Relaxed structures: SnSi3O8

In SnSi3O8, every Sn atom was replaced by Ti, Ge, Zr or Hf. Each began in the structure of SnSi3O8, and the atoms and the lattice relaxed within its symmetry.

TiSi3O8 (C2), relaxed in PBEsol (GPAW) (doubtful):
{"group": "C2", "cell": {"a": 7.308, "b": 7.587, "c": 7.344, "beta": 90.03}, "sites": [["O", "4c", 0.0746, 0.8698, 0.8076], ["O", "4c", 0.0914, 0.3856, 0.3442], ["O", "4c", 0.1613, 0.1377, 0.5863], ["O", "4c", 0.1858, 0.6066, 0.083], ["Si", "2b", 0, 0.2606, 0.5], ["Si", "4c", 0.2386, 0.9999, 0.7385], ["Ti", "2a", 0, 0.7401, 0]]}

HfSi3O8 (C2), relaxed in PBEsol (GPAW) (doubtful):
{"group": "C2", "cell": {"a": 7.423, "b": 7.651, "c": 7.481, "beta": 90.14}, "sites": [["Hf", "2a", 0, 0.7326, 0], ["O", "4c", 0.0691, 0.8638, 0.7882], ["O", "4c", 0.1003, 0.396, 0.3551], ["O", "4c", 0.1529, 0.1487, 0.5952], ["O", "4c", 0.1998, 0.5904, 0.0826], ["Si", "2b", 0, 0.2704, 0.5], ["Si", "4c", 0.2283, 0.9995, 0.7323]]}

GeSi3O8 (C2), held on the lattice of SnSi3O8, relaxed in PBEsol (GPAW) (doubtful):
{"group": "C2", "cell": {"a": 7.174, "b": 7.13, "c": 7.21, "beta": 90.32}, "sites": [["Ge", "2a", 0, 0.6997, 0], ["O", "4c", 0.055, 0.8292, 0.8001], ["O", "4c", 0.0754, 0.1776, 0.6737], ["O", "4c", 0.1658, 0.4373, 0.4219], ["O", "4c", 0.189, 0.5541, 0.061], ["Si", "2b", 0, 0.3031, 0.5], ["Si", "4c", 0.1986, 0.0003, 0.7475]]}
